Relaxed structures: CoNiSi4

In CoNiSi4, every Si atom was replaced by Al, Ge or Sn. Each began in the structure of CoNiSi4, and the atoms and the lattice relaxed within its symmetry.

CoNiGe4 (R-3m), relaxed in LDA (VASP):
{"group": "R-3m", "cell": {"a": 3.94, "c": 19.324}, "sites": [["Co", "3a", 0, 0, 0], ["Ge", "6c", 0, 0, 0.1234], ["Ge", "6c", 0, 0, 0.3735], ["Ni", "3b", 0, 0, 0.5]]}

CoNiGe4 (R-3m), held on the lattice of CoNiSi4, relaxed in LDA (VASP):
{"group": "R-3m", "cell": {"a": 3.75, "c": 18.412}, "sites": [["Co", "3a", 0, 0, 0], ["Ge", "6c", 0, 0, 0.1237], ["Ge", "6c", 0, 0, 0.3739], ["Ni", "3b", 0, 0, 0.5]]}
